Relaxed structures: ScCoPdZn

In ScCoPdZn, one Pd atom in 8 was replaced by Ni, Pt or Au. All runs used one cell of 32 atoms, in which the atoms and the lattice relaxed.

ScCoPdZn (F-43m), relaxed in r2SCAN+rVV10:
{"group": "F-43m", "cell": {"a": 6.094}, "sites": [["Co", "4d", 0.25, 0.25, 0.75], ["Pd", "4c", 0.25, 0.25, 0.25], ["Sc", "4a", 0, 0, 0], ["Zn", "4b", 0, 0, 0.5]]}

Ni substituting for Pd in ScCoPdZn (F-43m), 1 in 8, relaxed in r2SCAN:
{"group": "F-43m", "cell": {"a": 12.192}, "sites": [["Co", "4c", 0.25, 0.25, 0.25], ["Co", "4d", 0.25, 0.25, 0.75], ["Co", "24f", 0, 0, 0.2497], ["Ni", "4a", 0, 0, 0], ["Pd", "4b", 0, 0, 0.5], ["Pd", "24g", 0.0001, 0.25, 0.25], ["Sc", "16e", 0.1225, 0.1225, 0.1225], ["Sc", "16e", 0.1254, 0.1254, 0.6254], ["Zn", "16e", 0.1222, 0.1222, 0.8778], ["Zn", "16e", 0.1253, 0.1253, 0.3747]]}

Ni substituting for Pd in ScCoPdZn (F-43m), 1 in 8, relaxed in PBEsol:
{"group": "F-43m", "cell": {"a": 12.116}, "sites": [["Co", "4c", 0.25, 0.25, 0.25], ["Co", "4d", 0.25, 0.25, 0.75], ["Co", "24f", 0, 0, 0.2499], ["Ni", "4a", 0, 0, 0], ["Pd", "4b", 0, 0, 0.5], ["Pd", "24g", 0.0002, 0.25, 0.25], ["Sc", "16e", 0.1223, 0.1223, 0.1223], ["Sc", "16e", 0.1254, 0.1254, 0.6254], ["Zn", "16e", 0.1222, 0.1222, 0.8778], ["Zn", "16e", 0.1253, 0.1253, 0.3747]]}

Ni substituting for Pd in ScCoPdZn (F-43m), 1 in 8, relaxed in r2SCAN+rVV10:
{"group": "F-43m", "cell": {"a": 12.145}, "sites": [["Co", "4c", 0.25, 0.25, 0.25], ["Co", "4d", 0.25, 0.25, 0.75], ["Co", "24f", 0, 0, 0.2497], ["Ni", "4a", 0, 0, 0], ["Pd", "4b", 0, 0, 0.5], ["Pd", "24g", 0.0001, 0.25, 0.25], ["Sc", "16e", 0.1225, 0.1225, 0.1225], ["Sc", "16e", 0.1254, 0.1254, 0.6254], ["Zn", "16e", 0.1223, 0.1223, 0.8777], ["Zn", "16e", 0.1253, 0.1253, 0.3747]]}

Pt substituting for Pd in ScCoPdZn (F-43m), 1 in 8, relaxed in r2SCAN:
{"group": "F-43m", "cell": {"a": 12.238}, "sites": [["Co", "4c", 0.25, 0.25, 0.25], ["Co", "4d", 0.25, 0.25, 0.75], ["Co", "24f", 0, 0, 0.2494], ["Pd", "4b", 0, 0, 0.5], ["Pd", "24g", 0.0001, 0.25, 0.75], ["Pt", "4a", 0, 0, 0], ["Sc", "16e", 0.125, 0.125, 0.625], ["Sc", "16e", 0.1253, 0.1253, 0.1253], ["Zn", "16e", 0.125, 0.125, 0.375], ["Zn", "16e", 0.1253, 0.1253, 0.8747]]}

Pt substituting for Pd in ScCoPdZn (F-43m), 1 in 8, relaxed in PBEsol:
{"group": "F-43m", "cell": {"a": 12.16}, "sites": [["Co", "4c", 0.25, 0.25, 0.25], ["Co", "4d", 0.25, 0.25, 0.75], ["Co", "24f", 0, 0, 0.2494], ["Pd", "4b", 0, 0, 0.5], ["Pd", "24g", 0.0001, 0.25, 0.75], ["Pt", "4a", 0, 0, 0], ["Sc", "16e", 0.1249, 0.1249, 0.6249], ["Sc", "16e", 0.1253, 0.1253, 0.1253], ["Zn", "16e", 0.125, 0.125, 0.375], ["Zn", "16e", 0.1253, 0.1253, 0.8747]]}

Pt substituting for Pd in ScCoPdZn (F-43m), 1 in 8, relaxed in r2SCAN+rVV10:
{"group": "F-43m", "cell": {"a": 12.19}, "sites": [["Co", "4c", 0.25, 0.25, 0.25], ["Co", "4d", 0.25, 0.25, 0.75], ["Co", "24f", 0, 0, 0.2494], ["Pd", "4b", 0, 0, 0.5], ["Pd", "24g", 0.0001, 0.25, 0.75], ["Pt", "4a", 0, 0, 0], ["Sc", "16e", 0.125, 0.125, 0.625], ["Sc", "16e", 0.1254, 0.1254, 0.1254], ["Zn", "16e", 0.125, 0.125, 0.375], ["Zn", "16e", 0.1253, 0.1253, 0.8747]]}

Au substituting for Pd in ScCoPdZn (F-43m), 1 in 8, spin-polarized, relaxed in r2SCAN:
{"group": "F-43m", "cell": {"a": 12.398}, "sites": [["Au", "4a", 0, 0, 0], ["Co", "4c", 0.25, 0.25, 0.25], ["Co", "4d", 0.25, 0.25, 0.75], ["Co", "24f", 0, 0, 0.2501], ["Pd", "4b", 0, 0, 0.5], ["Pd", "24g", 0.0003, 0.25, 0.75], ["Sc", "16e", 0.1248, 0.1248, 0.6248], ["Sc", "16e", 0.1271, 0.1271, 0.1271], ["Zn", "16e", 0.1248, 0.1248, 0.3752], ["Zn", "16e", 0.1264, 0.1264, 0.8736]]}

Au substituting for Pd in ScCoPdZn (F-43m), 1 in 8, spin-polarized, relaxed in PBEsol:
{"group": "F-43m", "cell": {"a": 12.191}, "sites": [["Au", "4a", 0, 0, 0], ["Co", "4c", 0.25, 0.25, 0.25], ["Co", "4d", 0.25, 0.25, 0.75], ["Co", "24f", 0, 0, 0.2497], ["Pd", "4b", 0, 0, 0.5], ["Pd", "24g", 0.0002, 0.25, 0.75], ["Sc", "16e", 0.1247, 0.1247, 0.6247], ["Sc", "16e", 0.1271, 0.1271, 0.1271], ["Zn", "16e", 0.1247, 0.1247, 0.3753], ["Zn", "16e", 0.1264, 0.1264, 0.8736]]}

Au substituting for Pd in ScCoPdZn (F-43m), 1 in 8, spin-polarized, relaxed in r2SCAN+rVV10:
{"group": "F-43m", "cell": {"a": 12.341}, "sites": [["Au", "4a", 0, 0, 0], ["Co", "4c", 0.25, 0.25, 0.25], ["Co", "4d", 0.25, 0.25, 0.75], ["Co", "24f", 0, 0, 0.25], ["Pd", "4b", 0, 0, 0.5], ["Pd", "24g", 0.0003, 0.25, 0.75], ["Sc", "16e", 0.1247, 0.1247, 0.6247], ["Sc", "16e", 0.1271, 0.1271, 0.1271], ["Zn", "16e", 0.1248, 0.1248, 0.3752], ["Zn", "16e", 0.1264, 0.1264, 0.8736]]}
